Relaxed structures: PtPdNiGa

In PtPdNiGa, every Pt atom was replaced by Ag or Au. Each began in the structure of PtPdNiGa, and the atoms and the lattice relaxed within its symmetry.

PtPdNiGa (Pmmm), spin-polarized, relaxed in r2SCAN (VASP):
{"group": "Pmmm", "cell": {"a": 3.595, "b": 3.887, "c": 3.913}, "sites": [["Ga", "1g", 0, 0.5, 0.5], ["Ni", "1a", 0, 0, 0], ["Pd", "1f", 0.5, 0.5, 0], ["Pt", "1d", 0.5, 0, 0.5]]}

PtPdNiGa (Pmmm), spin-polarized, relaxed in LDA (GPAW):
{"group": "Pmmm", "cell": {"a": 3.556, "b": 3.818, "c": 3.846}, "sites": [["Ga", "1g", 0, 0.5, 0.5], ["Ni", "1a", 0, 0, 0], ["Pd", "1d", 0.5, 0, 0.5], ["Pt", "1f", 0.5, 0.5, 0]]}

PtPdNiGa (Pmmm), spin-polarized, relaxed in OFR2 (VASP):
{"group": "Pmmm", "cell": {"a": 3.587, "b": 3.864, "c": 3.877}, "sites": [["Ga", "1g", 0, 0.5, 0.5], ["Ni", "1a", 0, 0, 0], ["Pd", "1f", 0.5, 0.5, 0], ["Pt", "1d", 0.5, 0, 0.5]]}

AgPdNiGa (Pmmm), relaxed in PBEsol (VASP) (doubtful: it relaxed to a cell whose proportions differ from the given one's by over 8%):
{"group": "Pmmm", "cell": {"a": 3.624, "b": 3.842, "c": 3.964}, "sites": [["Ag", "1f", 0.5, 0.5, 0], ["Ga", "1d", 0.5, 0, 0.5], ["Ni", "1a", 0, 0, 0], ["Pd", "1g", 0, 0.5, 0.5]]}

AuPdNiGa (Pmmm), relaxed in PBEsol (VASP) (doubtful: it relaxed to a cell whose proportions differ from the given one's by over 8%):
{"group": "Pmmm", "cell": {"a": 3.72, "b": 3.784, "c": 3.955}, "sites": [["Au", "1f", 0.5, 0.5, 0], ["Ga", "1d", 0.5, 0, 0.5], ["Ni", "1a", 0, 0, 0], ["Pd", "1g", 0, 0.5, 0.5]]}

AuPdNiGa (Pmmm), relaxed in LDA (GPAW):
{"group": "Pmmm", "cell": {"a": 3.701, "b": 3.744, "c": 3.936}, "sites": [["Au", "1f", 0.5, 0.5, 0], ["Ga", "1d", 0.5, 0, 0.5], ["Ni", "1a", 0, 0, 0], ["Pd", "1g", 0, 0.5, 0.5]]}

AuPdNiGa (Pmmm), relaxed in OFR2 (VASP):
{"group": "Pmmm", "cell": {"a": 3.727, "b": 3.781, "c": 3.955}, "sites": [["Au", "1f", 0.5, 0.5, 0], ["Ga", "1d", 0.5, 0, 0.5], ["Ni", "1a", 0, 0, 0], ["Pd", "1g", 0, 0.5, 0.5]]}
